Monoclinic Sc4AsTe3Se from first principles

This crystal was derived from Sc4AsSe4 (I4/m) by replacing 75% of the Se by Te in an ordered pattern.

How was it computed?
Structure relaxed by r2SCAN in a DFT program. Relaxed separately: the hybrid HSE06 and PBEsol.

Computing times, on virtual CPUs of a shared AMD EPYC server
Method | k-points | One run
r2SCAN | 7×7×7 | 3.3 min on 1 CPU
PBEsol | 7×7×7 | 2.5 min on 1 CPU
HSE06 | 7×7×7 | 2.3 min on 12 CPUs
One run is the wall time to compute the 9-atom cell from scratch, at fixed geometry with those k-points, plus any analysis of its bands, orbitals and charges, which differs between methods.

HSE06 tends to make a metal's bands too wide and its moments too large, so a GGA is often nearer to measurement. The density of states is a broadened average over interpolated bands, and can be 20% or more from the value at the Fermi level itself.

Where are the atoms?
The crystal is monoclinic (Cm). Its primitive cell in fractional coordinates:
a, b, c = 6.938, 6.938, 6.968 Å; α, β, γ = 99.34°, 100.91°, 130.31°
Sc 0.1037 0.2741 0.3778
Sc 0.9102 0.7232 0.6334
Sc 0.7096 0.0966 0.8062
Sc 0.2779 0.9152 0.1931
As 0.9959 0.002 0.9979
Te 0.2097 0.5945 0.8042
Te 0.7987 0.407 0.2057
Te 0.5935 0.7954 0.3889
Se 0.4009 0.192 0.5928

What does the calculation predict?
Property | r2SCAN | HSE06 | PBEsol
Formation energy (eV/atom) | −1.489 | −1.469 | −1.298
Volume per atom (Å³) | 25.81 | 25.50 | 24.56
Bulk modulus (GPa) | 55 | n/a | 57
Density of states within 0.4 eV of E_F (states/eV per atom) | 0.40 | 0.31 | 0.36
Shear modulus (GPa) | 37 | n/a | 38
Debye temperature from elasticity (K) | 301 | n/a | 300

It has no band gap in r2SCAN, and the states at the Fermi level are mainly Sc d. It has none in HSE06 either.

What is known of its stability?
At 0 K, PBEsol finds no imaginary vibration at the zone centre. Its r2SCAN energy of mixing from Sc4AsSe4 and Sc4AsTe4 in the I4/m structure is +21 meV/atom.